Computed properties of Sc3RuGa3Ge2 (P-62m)

Sc3RuGa3Ge2 was derived from Sc3NiGa3Ge2 (P-62m) by replacing Ni by Ru.

r2SCAN: meta-GGA DFT (our DFT code), gave the structure
PBEsol: plane-wave DFT (our DFT code), relaxed for itself
SevenNet-0: machine-learned potential, relaxed for itself

Computing times, on virtual CPUs of a shared AMD EPYC server
Method | k-points | One run
r2SCAN (our DFT code) | 5×5×8 | 48 s on 1 CPU
PBEsol (our DFT code) | 5×5×8 | 27 s on 1 CPU
LAK (VASP) | 5×5×8 | not given
HSE06 (our DFT code) | 5×5×8 | 56 s on 6 CPUs
HSE12s+SOC (our DFT code) | 5×5×8 | 4.7 min on 16 CPUs
SevenNet-0 | n/a | under 1 s on 1 CPU
PBEsol+DMFT (w2dynamics) | 8×6×6 | not given
One run is the wall time to compute the 9-atom cell from scratch, at fixed geometry with those k-points, plus any analysis of its bands, orbitals and charges, which differs between methods. DMFT's k-points and times are for primitive cells, which can have fewer atoms, and one run covers its bands and all the iterations of its loop.

The resistivity is only the part that phonons cause in a perfect, ordered crystal, by the Boltzmann equation with harmonic phonons and no thermal expansion. In tests, half of 74 compounds measured 1.1 to 2 times r2SCAN's value, or 1.2 to 2.1 times PBEsol's, in part from their defects. A quarter measured more, carbides often several times as much, and a few about a third less than was computed. The mean over directions is the inverse of the mean conductivity, and is near a polycrystal's value.

The crystal is hexagonal (P-62m). Its primitive cell in extended XYZ format, in Å:
9
Lattice="6.6602 0 0 -3.3301 5.7679 0 0 0 4.0662" pbc="T T T"
Sc -1.946 3.371 0
Sc 3.892 0 0
Sc 1.384 2.397 0
Ru 0 0 0
Ga -0.79 1.368 2.033
Ga 1.579 0 2.033
Ga 2.54 4.4 2.033
Ge 3.33 1.923 2.033
Ge 0 3.845 2.033

Method | Formation energy (eV/atom) | Volume per atom (Å³) | Resistivity from phonons at 300 K (mean over directions), in μΩ cm | Bulk modulus (GPa)
r2SCAN | −0.779 | 17.36 | 53.7 | n/a
PBEsol | −0.750 | 17.00 | 47.8 | 111
SevenNet-0 | −0.723 | 17.31 | n/a | 98

It has no band gap in r2SCAN. It has none in HSE06 or HSE12s+SOC either. Dynamical mean-field theory (PBEsol+DMFT in w2dynamics; U = 4.7 eV and J = 0.62 eV on Ru d) describes the paramagnet at 600 K. Such results depend on U and J. The paramagnet is a Fermi liquid. It has a mass enhancement of 1.0 and no large unscreened d moment.

At 0 K, r2SCAN finds no imaginary vibration in a supercell of 108 atoms.